Relaxed structures: Cd2AsCl

The amount of Cu in strained Cd2AsCl was varied, by putting it in place of one Cd atom (3-fold site) in cells of 36, 16 and 8 atoms. In each cell the atoms and the lattice normal to the strained plane relaxed.

Cd2AsCl (P3m1), under -1.2% of biaxial strain in the (0001) plane (on the ordered crystal's own axes), relaxed in PBE (Quantum ESPRESSO):
{"group": "P3m1", "cell": {"a": 4.454, "c": 7.17}, "sites": [["As", "1b", "1/3", "2/3", 0.8984], ["Cd", "1a", 0, 0, 0.9369], ["Cd", "1b", "1/3", "2/3", 0.5397], ["Cl", "1a", 0, 0, 0.3767]]}

Cu substituting for Cd (3-fold site) in Cd2AsCl (P3m1), under -1.2% of biaxial strain in the (0001) plane (on the ordered crystal's own axes), 5.56% Cu, spin-polarized, relaxed in PBE (Quantum ESPRESSO):
{"group": "R3m", "cell": {"a": 13.362, "c": 21.52}, "sites": [["As", "9b", 0.2028, 0.1014, 0.4119], ["As", "9b", 0.2213, 0.4427, 0.4118], ["As", "9b", 0.2215, 0.4431, 0.7438], ["Cd", "3a", 0, 0, 0.088], ["Cd", "3a", 0, 0, 0.7589], ["Cd", "9b", 0.218, 0.109, 0.2926], ["Cd", "9b", 0.2187, 0.1094, 0.6257], ["Cd", "9b", 0.2209, 0.4419, 0.6243], ["Cd", "18c", 0.0069, 0.3368, 0.0887], ["Cl", "3a", 0, 0, 0.2329], ["Cl", "3a", 0, 0, 0.5724], ["Cl", "3a", 0, 0, 0.9042], ["Cl", "18c", 0.002, 0.3352, 0.2375], ["Cu", "3a", 0, 0, 0.4114]]}

Cu substituting for Cd (3-fold site) in Cd2AsCl (P3m1), under -1.2% of biaxial strain in the (0001) plane (on the ordered crystal's own axes), 12.5% Cu, relaxed in PBE (Quantum ESPRESSO):
16
Lattice="4.4541 0.0018 -7.1713 -4.4541 0.0018 -7.1713 -4.4541 7.7147 -0.002" pbc="T T T"
Cl -2.227 1.287 -11.689
Cl -4.461 5.138 -11.603
Cd -0.005 0.035 -10.433
Cd -2.227 3.818 -10.443
As -0.173 0.102 -7.861
Cu -2.227 1.291 -7.855
As -2.227 3.664 -7.869
Cd 2.227 1.224 -7.652
Cd -4.399 5.18 -7.679
Cd -0.055 5.18 -7.679
Cl -2.227 1.288 -4.403
Cl -4.447 5.136 -4.431
Cd 0.005 0.034 -3.261
Cd -2.227 3.835 -3.278
As 0.173 0.1 -0.69
As -2.227 3.859 -0.705

Cu substituting for Cd (3-fold site) in Cd2AsCl (P3m1), under -1.2% of biaxial strain in the (0001) plane (on the ordered crystal's own axes), 25% Cu, relaxed in PBE (Quantum ESPRESSO) (doubtful):
8
Lattice="-2.227 3.8573 0 -2.227 -3.8573 0 0 0 14.2979" pbc="T T T"
Cl -2.227 1.286 2.647
Cd 0 0 3.912
As 0 0 6.482
Cu -2.227 1.286 6.47
Cl -2.227 1.286 9.908
Cd 0 0 10.991
As 0 0 13.568
Cd -2.227 1.286 13.961
